Crystal record: ZrNbTi2N4 (Pmm2)

ZrNbTi2N4 was derived from ZrNbW2N4 (Pmm2; itself made from NbN by substitution) by replacing W by Ti.

How was it computed?
We optimised the atoms and lattice with plane-wave r2SCAN in our DFT code, keeping the symmetry. For comparison we relaxed it with PBEsol (our DFT code).

Computing times, on virtual CPUs of a shared AMD EPYC server
Method | k-points | One run
r2SCAN (our DFT code) | 12×7×7 | 70 s on 1 CPU
PBEsol (our DFT code) | 12×7×7 | 54 s on 1 CPU
TM (VASP) | 12×7×7 | not given
SCAN (VASP) | 12×7×7 | not given
HSE06 (our DFT code) | 10×6×6 | 77 s on 4 CPUs
One run is the wall time to compute the 8-atom cell from scratch, at fixed geometry with those k-points, plus any analysis of its bands, orbitals and charges, which differs between methods.

The resistivity is only the part that phonons cause in a perfect, ordered crystal, by the Boltzmann equation with harmonic phonons and no thermal expansion. In tests, half of 74 compounds measured 1.1 to 2 times r2SCAN's value, or 1.2 to 2.1 times PBEsol's, in part from their defects. A quarter measured more, carbides often several times as much, and a few about a third less than was computed. The mean over directions is the inverse of the mean conductivity, and is near a polycrystal's value.

What does the calculation predict?
Property | Method and value
Formation energy (eV/atom) | r2SCAN gives −1.673, PBEsol gives −1.677
Volume per atom (Å³) | r2SCAN gives 10.42, PBEsol gives 10.21
Resistivity from phonons at 300 K (mean over directions), in μΩ cm | r2SCAN gives 34.3, PBEsol gives 23.7
Bulk modulus (GPa) | PBEsol gives 293

It has no band gap in r2SCAN. It has none in HSE06 either.

What is known of its stability?
At 0 K, r2SCAN finds no imaginary vibration in a supercell of 128 atoms.

Where are the atoms?
data_ZrNbTi2N4
_symmetry_space_group_name_H-M 'Pmm2'
_symmetry_Int_Tables_number 25
_cell_length_a 3.014
_cell_length_b 5.317
_cell_length_c 5.203
_cell_angle_alpha 90
_cell_angle_beta 90
_cell_angle_gamma 90
loop_
_atom_site_label
_atom_site_fract_x
_atom_site_fract_y
_atom_site_fract_z
N1 0 0.2428 0.0096
N2 0.5 0.2475 0.4903
Zr1 0.5 0.5 0.8352
Nb1 0 0 0.6653
Ti1 0 0.5 0.3321
Ti2 0.5 0 0.1677